Relaxed structures: AgInS2

Films of AgInS2 with (010) faces were cut to different thicknesses. Each has the bulk's composition, and bare surfaces. The in-plane lattice was held at the bulk's, and all atoms relaxed.

The (010) surface of AgInS2 (Pna21), 4.1 Å film, relaxed in r2SCAN:
8
Lattice="6.7452 0 0 0 7.0477 0 0 0 15.0535" pbc="T T F"
S 5.439 2.969 5.988
S 1.96 0.558 6.752
In 3.316 2.551 6.991
Ag 6.1 1.135 7.449
Ag 6.1 4.659 7.605
In 3.316 6.075 8.062
S 1.96 4.082 8.301
S 5.439 6.493 9.066

The (010) surface of AgInS2 (Pna21), 4.1 Å film, relaxed in PBEsol:
8
Lattice="6.6744 0 0 0 6.9977 0 0 0 15.0535" pbc="T T F"
S 5.416 2.935 6.012
S 1.898 0.574 6.766
In 3.288 2.539 7.02
Ag 6.036 1.114 7.448
Ag 6.036 4.613 7.606
In 3.288 6.038 8.034
S 1.898 4.073 8.288
S 5.416 6.434 9.041

The (010) surface of AgInS2 (Pna21), 8.2 Å film, relaxed in r2SCAN:
16
Lattice="6.7452 0 0 0 7.0477 0 0 0 19.1389" pbc="T T F"
S 5.362 3.351 6.019
S 2.051 0.703 6.587
Ag 6.369 1.349 7.04
In 3.299 2.754 6.973
Ag 6.204 4.06 8.305
In 2.888 6.494 8.545
S 5.394 6.564 8.503
S 2.061 4.146 8.589
S 5.434 2.902 10.55
S 2.022 0.484 10.636
In 6.261 0.553 10.594
Ag 2.831 2.988 10.834
Ag 2.997 5.699 12.099
In 6.672 4.294 12.166
S 5.424 6.345 12.551
S 1.989 3.697 13.119

The (010) surface of AgInS2 (Pna21), 8.2 Å film, relaxed in PBEsol:
16
Lattice="6.6744 0 0 0 6.9977 0 0 0 19.1389" pbc="T T F"
S 5.354 3.325 6.075
S 1.991 0.712 6.634
In 3.294 2.722 7.038
Ag 6.28 1.34 7.116
Ag 6.13 4.028 8.349
S 5.36 6.484 8.479
S 2.011 4.108 8.626
In 2.856 6.445 8.57
S 5.348 2.89 10.513
In 6.193 0.552 10.569
S 2.023 0.513 10.66
Ag 2.793 2.97 10.79
Ag 2.943 5.658 12.023
In 6.632 4.276 12.101
S 5.328 6.286 12.505
S 2.017 3.673 13.064

The (010) surface of AgInS2 (Pna21), 12.3 Å film, relaxed in r2SCAN:
24
Lattice="6.7452 0 0 0 7.0477 0 0 0 23.2242" pbc="T T F"
S 5.401 3.246 5.994
S 2.064 0.633 6.56
In 3.313 2.686 6.913
Ag 6.377 1.248 7.065
Ag 6.187 3.974 8.281
S 2.042 4.11 8.464
In 2.9 6.433 8.522
S 5.404 6.48 8.551
Ag 2.938 2.824 10.509
S 5.507 2.855 10.548
S 2.026 0.43 10.598
In 6.282 0.487 10.619
S 2.026 3.954 12.627
In 6.282 4.01 12.605
Ag 2.938 6.348 12.715
S 5.507 6.379 12.676
In 2.9 2.909 14.702
S 5.404 2.956 14.673
S 2.042 0.586 14.76
Ag 6.187 0.45 14.943
Ag 6.377 4.772 16.159
In 3.313 6.21 16.311
S 2.064 4.156 16.664
S 5.401 6.769 17.23

The (010) surface of AgInS2 (Pna21), 12.3 Å film, relaxed in PBEsol:
24
Lattice="6.6744 0 0 0 6.9977 0 0 0 23.2242" pbc="T T F"
S 5.38 3.21 6.079
S 1.998 0.639 6.643
In 3.301 2.651 7.025
Ag 6.287 1.242 7.176
Ag 6.121 3.958 8.331
S 1.988 4.079 8.535
In 2.868 6.389 8.582
S 5.372 6.407 8.573
Ag 2.911 2.785 10.487
S 5.428 2.853 10.533
In 6.224 0.496 10.635
S 2.037 0.444 10.666
S 2.037 3.943 12.559
In 6.224 3.995 12.59
Ag 2.911 6.284 12.737
S 5.428 6.352 12.692
In 2.868 2.89 14.642
S 1.988 0.58 14.69
S 5.372 2.908 14.651
Ag 6.121 0.459 14.893
Ag 6.287 4.741 16.048
In 3.301 6.15 16.199
S 1.998 4.138 16.581
S 5.38 6.709 17.146

The (010) surface of AgInS2 (Pna21), 16.3 Å film, relaxed in r2SCAN:
32
Lattice="6.7452 0 0 0 7.0477 0 0 0 27.3096" pbc="T T F"
S 5.395 3.35 5.968
S 2.07 0.723 6.524
In 3.313 2.777 6.895
Ag 6.387 1.348 7.009
Ag 6.194 4.053 8.261
S 2.05 4.192 8.464
In 2.906 6.517 8.484
S 5.409 6.566 8.479
In 6.291 0.557 10.549
Ag 2.946 2.924 10.53
S 5.514 2.927 10.523
S 2.032 0.523 10.555
In 6.283 4.08 12.586
Ag 2.947 6.406 12.637
S 5.498 6.433 12.581
S 2.023 4.019 12.668
S 5.396 3.029 14.642
S 2.125 0.615 14.729
Ag 6.319 0.642 14.673
In 2.911 2.967 14.723
S 2.141 4.121 16.786
Ag 6.319 4.124 16.78
In 2.918 6.49 16.761
S 5.405 6.525 16.754
S 2.037 0.482 18.831
In 6.279 0.53 18.825
S 5.423 2.856 18.846
Ag 2.821 2.994 19.048
Ag 3.014 5.7 20.301
In 6.686 4.271 20.415
S 5.443 6.325 20.785
S 2.022 3.698 21.342

The (010) surface of AgInS2 (Pna21), 16.3 Å film, relaxed in PBEsol:
32
Lattice="6.6744 0 0 0 6.9977 0 0 0 27.3096" pbc="T T F"
S 5.371 3.309 6.084
S 2.003 0.725 6.633
In 3.297 2.74 7.038
Ag 6.295 1.334 7.151
Ag 6.125 4.03 8.344
S 5.372 6.487 8.53
S 1.994 4.156 8.57
In 2.87 6.468 8.571
Ag 2.917 2.888 10.547
S 5.434 2.922 10.542
S 2.037 0.539 10.646
In 6.228 0.562 10.593
S 2.037 4 12.644
In 6.227 4.06 12.604
S 5.423 6.404 12.626
Ag 2.923 6.338 12.659
S 2.086 0.594 14.683
Ag 6.26 0.66 14.65
In 2.889 2.938 14.706
S 5.374 2.997 14.666
In 2.891 6.436 16.716
S 5.374 6.459 16.664
S 2.097 4.075 16.768
Ag 6.254 4.11 16.763
In 6.207 0.53 18.739
S 5.331 2.842 18.74
S 2.035 0.511 18.78
Ag 2.788 2.967 18.965
Ag 2.958 5.664 20.159
In 6.635 4.258 20.272
S 5.34 6.272 20.677
S 2.034 3.689 21.226
